Relaxed structures: ErAuCu4

In ErAuCu4, one Er atom in 4 was replaced by Y, Lu or Hf. All runs used one cell of 24 atoms, in which the atoms and the lattice relaxed.

ErAuCu4 (F-43m), spin-polarized, relaxed in PBEsol:
{"group": "F-43m", "cell": {"a": 7.003}, "sites": [["Au", "4d", 0.25, 0.25, 0.75], ["Cu", "16e", 0.1243, 0.1243, 0.3757], ["Er", "4a", 0, 0, 0]]}

ErAuCu4 (F-43m), spin-polarized, relaxed in HSE06 (doubtful):
{"group": "F-43m", "cell": {"a": 7.116}, "sites": [["Au", "4d", 0.25, 0.25, 0.75], ["Cu", "16e", 0.1241, 0.1241, 0.3759], ["Er", "4a", 0, 0, 0]]}

Y substituting for Er in ErAuCu4 (F-43m), 1 in 4, spin-polarized, relaxed in PBEsol:
{"group": "P-43m", "cell": {"a": 7.007}, "sites": [["Au", "4e", 0.2502, 0.2502, 0.7498], ["Cu", "4e", 0.3757, 0.3757, 0.3757], ["Cu", "12i", 0.1246, 0.1246, 0.3762], ["Er", "3c", 0, 0.5, 0.5], ["Y", "1a", 0, 0, 0]]}

Lu substituting for Er in ErAuCu4 (F-43m), 1 in 4, spin-polarized, relaxed in PBEsol:
{"group": "P-43m", "cell": {"a": 6.992}, "sites": [["Au", "4e", 0.2484, 0.2484, 0.7516], ["Cu", "4e", 0.3755, 0.3755, 0.3755], ["Cu", "12i", 0.1238, 0.1238, 0.3743], ["Er", "3c", 0, 0.5, 0.5], ["Lu", "1a", 0, 0, 0]]}

Hf substituting for Er in ErAuCu4 (F-43m), 1 in 4, spin-polarized, relaxed in PBEsol:
{"group": "P-43m", "cell": {"a": 6.966}, "sites": [["Au", "4e", 0.2454, 0.2454, 0.7546], ["Cu", "4e", 0.3756, 0.3756, 0.3756], ["Cu", "12i", 0.1225, 0.1225, 0.3715], ["Er", "3c", 0, 0.5, 0.5], ["Hf", "1a", 0, 0, 0]]}

Hf substituting for Er in ErAuCu4 (F-43m), 1 in 4, spin-polarized, relaxed in HSE06:
{"group": "P-43m", "cell": {"a": 7.067}, "sites": [["Au", "4e", 0.245, 0.245, 0.755], ["Cu", "4e", 0.376, 0.376, 0.376], ["Cu", "12i", 0.1222, 0.1222, 0.3715], ["Er", "3c", 0, 0.5, 0.5], ["Hf", "1a", 0, 0, 0]]}
